Computed properties of InGa6N4As3 (R3m)

This crystal was built from InGa6P4As3 (R3m; itself made from GaP by substitution) by replacing P by N.

Method
The geometry is from r2SCAN (our DFT code, 500 eV cutoff) under symmetry constraints. Values from PBEsol (our DFT code) and the machine-learned potential PET-OMat-S follow a separate relaxation.

Computing times, on virtual CPUs of a shared AMD EPYC server
Method | k-points | One run
r2SCAN (our DFT code) | 10×10×10 | 2.6 min on 2 CPUs
r2SCAN (VASP) | 10×10×10 | not given
PBEsol (our DFT code) | 10×10×10 | 4.2 min on 1 CPU
HLE17 (VASP) | 10×10×10 | not given
HSE06 (our DFT code) | 10×10×10 | 2.5 min on 16 CPUs
PET-OMat-S | n/a | under 1 s on 1 CPU
One run is the wall time to compute the 14-atom cell from scratch, at fixed geometry with those k-points, plus any analysis of its bands, orbitals and charges, which differs between methods.

The density of states is a broadened average over interpolated bands, and can be 20% or more from the value at the Fermi level itself.

Structure
The crystal is trigonal (R3m). Its primitive cell in POSCAR format:
InGa6N4As3
1.0
1.791 3.1022 0
-1.791 3.1022 0
0 -2.0681 20.8106
N Ga As In
4 6 3 1
Direct
0.9609 0.9609 0.8828
0.2545 0.2545 0.7636
0.8254 0.8254 0.4763
0.3903 0.3903 0.1709
0.992 0.992 0.9761
0.2856 0.2856 0.8568
0.5793 0.5793 0.7378
0.8564 0.8564 0.5692
0.4214 0.4214 0.2643
0.715 0.715 0.1451
0.5402 0.5402 0.6206
0.1054 0.1054 0.3162
0.676 0.676 0.028
0.1474 0.1474 0.4423

Properties
Property | r2SCAN | PBEsol | PET-OMat-S
Formation energy (eV/atom) | −0.172 | −0.100 | −0.085
Volume per atom (Å³) | 16.52 | 16.43 | 17.11
Bulk modulus (GPa) | n/a | n/a | 88
Density of states within 0.4 eV of E_F (states/eV per atom) | 0.09 | 0.12 | n/a

It has no band gap in r2SCAN. It has none in HSE06 either.

Stability
At 0 K, PET-OMat-S finds no imaginary vibration in a supercell of 56 atoms.